Relaxed structures: BaAuAlGe2

In BaAuAlGe2, every Al atom was replaced by Si, Zn or In. Each began in the structure of BaAuAlGe2, and the atoms and the lattice relaxed within its symmetry.

BaAuAlGe2 (I4mm), relaxed in PBEsol (our DFT code):
{"group": "I4mm", "cell": {"a": 4.627, "c": 10.313}, "sites": [["Al", "2a", 0, 0, 0.3789], ["Au", "2a", 0, 0, 0.6263], ["Ba", "2a", 0, 0, 0.9993], ["Ge", "4b", 0, 0.5, 0.2502]]}

BaAuAlGe2 (I4mm), relaxed in LDA (VASP):
{"group": "I4mm", "cell": {"a": 4.594, "c": 10.206}, "sites": [["Al", "2a", 0, 0, 0.3788], ["Au", "2a", 0, 0, 0.6267], ["Ba", "2a", 0, 0, 0.9991], ["Ge", "4b", 0, 0.5, 0.2501]]}

BaAuAlGe2 (I4mm), relaxed in OFR2 (VASP):
{"group": "I4mm", "cell": {"a": 4.642, "c": 10.299}, "sites": [["Al", "2a", 0, 0, 0.3775], ["Au", "2a", 0, 0, 0.6261], ["Ba", "2a", 0, 0, 0.0003], ["Ge", "4b", 0, 0.5, 0.2505]]}

BaAuAlGe2 (I4mm), relaxed in r2SCAN+SOC (our DFT code):
{"group": "I4mm", "cell": {"a": 4.673, "c": 10.364}, "sites": [["Al", "2a", 0, 0, 0.3772], ["Au", "2a", 0, 0, 0.6263], ["Ba", "2a", 0, 0, 0.0005], ["Ge", "4b", 0, 0.5, 0.2504]]}

BaAuAlGe2 (I4mm), relaxed in HSE06 (our DFT code):
{"group": "I4mm", "cell": {"a": 4.638, "c": 10.513}, "sites": [["Al", "2a", 0, 0, 0.3804], ["Au", "2a", 0, 0, 0.6252], ["Ba", "2a", 0, 0, 0.9994], ["Ge", "4b", 0, 0.5, 0.2499]]}

BaAuAlGe2 (I4mm), relaxed in HSEsol+SOC (our DFT code):
{"group": "I4mm", "cell": {"a": 4.596, "c": 10.346}, "sites": [["Al", "2a", 0, 0, 0.3812], ["Au", "2a", 0, 0, 0.6271], ["Ba", "2a", 0, 0, 0.9983], ["Ge", "4b", 0, 0.5, 0.2491]]}

BaAuSiGe2 (I4mm), relaxed in PBEsol (our DFT code):
{"group": "I4mm", "cell": {"a": 4.595, "c": 10.059}, "sites": [["Au", "2a", 0, 0, 0.6263], ["Ba", "2a", 0, 0, 0.9954], ["Ge", "4b", 0, 0.5, 0.2523], ["Si", "2a", 0, 0, 0.3785]]}

BaAuSiGe2 (I4mm), relaxed in LDA (VASP):
{"group": "I4mm", "cell": {"a": 4.567, "c": 9.96}, "sites": [["Au", "2a", 0, 0, 0.6269], ["Ba", "2a", 0, 0, 0.9954], ["Ge", "4b", 0, 0.5, 0.2522], ["Si", "2a", 0, 0, 0.3782]]}

BaAuSiGe2 (I4mm), relaxed in r2SCAN+SOC (our DFT code):
{"group": "I4mm", "cell": {"a": 4.633, "c": 10.146}, "sites": [["Au", "2a", 0, 0, 0.6271], ["Ba", "2a", 0, 0, 0.9959], ["Ge", "4b", 0, 0.5, 0.2518], ["Si", "2a", 0, 0, 0.3782]]}

BaAuSiGe2 (I4mm), relaxed in HSE06 (our DFT code):
{"group": "I4mm", "cell": {"a": 4.597, "c": 10.282}, "sites": [["Au", "2a", 0, 0, 0.6255], ["Ba", "2a", 0, 0, 0.9951], ["Ge", "4b", 0, 0.5, 0.2525], ["Si", "2a", 0, 0, 0.3791]]}

BaAuSiGe2 (I4mm), relaxed in HSEsol+SOC (our DFT code):
{"group": "I4mm", "cell": {"a": 4.556, "c": 10.112}, "sites": [["Au", "2a", 0, 0, 0.6271], ["Ba", "2a", 0, 0, 0.9944], ["Ge", "4b", 0, 0.5, 0.2519], ["Si", "2a", 0, 0, 0.3796]]}

BaAuZnGe2 (I4mm), relaxed in PBEsol (our DFT code):
{"group": "I4mm", "cell": {"a": 4.539, "c": 10.585}, "sites": [["Au", "2a", 0, 0, 0.6274], ["Ba", "2a", 0, 0, 0.9961], ["Ge", "4b", 0, 0.5, 0.2504], ["Zn", "2a", 0, 0, 0.3804]]}

BaAuZnGe2 (I4mm), relaxed in LDA (VASP):
{"group": "I4mm", "cell": {"a": 4.503, "c": 10.456}, "sites": [["Au", "2a", 0, 0, 0.6274], ["Ba", "2a", 0, 0, 0.9959], ["Ge", "4b", 0, 0.5, 0.2508], ["Zn", "2a", 0, 0, 0.3799]]}

BaAuZnGe2 (I4mm), relaxed in r2SCAN+SOC (our DFT code):
{"group": "I4mm", "cell": {"a": 4.584, "c": 10.658}, "sites": [["Au", "2a", 0, 0, 0.6291], ["Ba", "2a", 0, 0, 0.9962], ["Ge", "4b", 0, 0.5, 0.2497], ["Zn", "2a", 0, 0, 0.38]]}

BaAuZnGe2 (I4mm), relaxed in HSE06 (our DFT code):
{"group": "I4mm", "cell": {"a": 4.574, "c": 10.841}, "sites": [["Au", "2a", 0, 0, 0.6294], ["Ba", "2a", 0, 0, 0.9952], ["Ge", "4b", 0, 0.5, 0.2489], ["Zn", "2a", 0, 0, 0.3823]]}

BaAuZnGe2 (I4mm), relaxed in HSEsol+SOC (our DFT code):
{"group": "I4mm", "cell": {"a": 4.521, "c": 10.645}, "sites": [["Au", "2a", 0, 0, 0.6301], ["Ba", "2a", 0, 0, 0.9939], ["Ge", "4b", 0, 0.5, 0.2488], ["Zn", "2a", 0, 0, 0.3832]]}

BaAuInGe2 (I4mm), relaxed in LDA (VASP):
{"group": "I4mm", "cell": {"a": 4.698, "c": 10.538}, "sites": [["Au", "2a", 0, 0, 0.6392], ["Ba", "2a", 0, 0, 0.9973], ["Ge", "4b", 0, 0.5, 0.2428], ["In", "2a", 0, 0, 0.3827]]}

BaAuInGe2 (I4mm), relaxed in OFR2 (VASP):
{"group": "I4mm", "cell": {"a": 4.756, "c": 10.591}, "sites": [["Au", "2a", 0, 0, 0.6395], ["Ba", "2a", 0, 0, 0.9983], ["Ge", "4b", 0, 0.5, 0.2429], ["In", "2a", 0, 0, 0.3812]]}

BaAuInGe2 (I4mm), relaxed in r2SCAN+SOC (our DFT code):
{"group": "I4mm", "cell": {"a": 4.79, "c": 10.698}, "sites": [["Au", "2a", 0, 0, 0.6398], ["Ba", "2a", 0, 0, 0.9982], ["Ge", "4b", 0, 0.5, 0.2427], ["In", "2a", 0, 0, 0.3814]]}

BaAuInGe2 (I4mm), relaxed in HSE06 (our DFT code):
{"group": "I4mm", "cell": {"a": 4.765, "c": 10.854}, "sites": [["Au", "2a", 0, 0, 0.6376], ["Ba", "2a", 0, 0, 0.9986], ["Ge", "4b", 0, 0.5, 0.2429], ["In", "2a", 0, 0, 0.3829]]}

BaAuInGe2 (I4mm), relaxed in HSEsol+SOC (our DFT code):
{"group": "I4mm", "cell": {"a": 4.713, "c": 10.654}, "sites": [["Au", "2a", 0, 0, 0.6389], ["Ba", "2a", 0, 0, 0.9974], ["Ge", "4b", 0, 0.5, 0.2426], ["In", "2a", 0, 0, 0.3832]]}

BaAuInGe2 (I4mm), held on the lattice of BaAuAlGe2, relaxed in r2SCAN (our DFT code):
{"group": "I4mm", "cell": {"a": 4.674, "c": 10.405}, "sites": [["Au", "2a", 0, 0, 0.6388], ["Ba", "2a", 0, 0, 0.9976], ["Ge", "4b", 0, 0.5, 0.2434], ["In", "2a", 0, 0, 0.3816]]}

BaAuInGe2 (I4mm), held on the lattice of BaAuAlGe2, relaxed in PBEsol (our DFT code):
{"group": "I4mm", "cell": {"a": 4.627, "c": 10.313}, "sites": [["Au", "2a", 0, 0, 0.6388], ["Ba", "2a", 0, 0, 0.9968], ["Ge", "4b", 0, 0.5, 0.2433], ["In", "2a", 0, 0, 0.3826]]}

BaAuInGe2 (I4mm), held on the lattice of BaAuAlGe2, relaxed in LDA (VASP):
{"group": "I4mm", "cell": {"a": 4.594, "c": 10.207}, "sites": [["Au", "2a", 0, 0, 0.639], ["Ba", "2a", 0, 0, 0.9967], ["Ge", "4b", 0, 0.5, 0.2434], ["In", "2a", 0, 0, 0.3822]]}

BaAuInGe2 (I4mm), held on the lattice of BaAuAlGe2, relaxed in r2SCAN+SOC (our DFT code):
{"group": "I4mm", "cell": {"a": 4.674, "c": 10.364}, "sites": [["Au", "2a", 0, 0, 0.6394], ["Ba", "2a", 0, 0, 0.9973], ["Ge", "4b", 0, 0.5, 0.2432], ["In", "2a", 0, 0, 0.3817]]}

BaAuInGe2 (I4mm), held on the lattice of BaAuAlGe2, relaxed in HSE06 (our DFT code):
{"group": "I4mm", "cell": {"a": 4.638, "c": 10.513}, "sites": [["Au", "2a", 0, 0, 0.6371], ["Ba", "2a", 0, 0, 0.9975], ["Ge", "4b", 0, 0.5, 0.2436], ["In", "2a", 0, 0, 0.383]]}

BaAuInGe2 (I4mm), held on the lattice of BaAuAlGe2, relaxed in HSEsol+SOC (our DFT code):
{"group": "I4mm", "cell": {"a": 4.597, "c": 10.344}, "sites": [["Au", "2a", 0, 0, 0.6384], ["Ba", "2a", 0, 0, 0.9965], ["Ge", "4b", 0, 0.5, 0.2432], ["In", "2a", 0, 0, 0.3834]]}
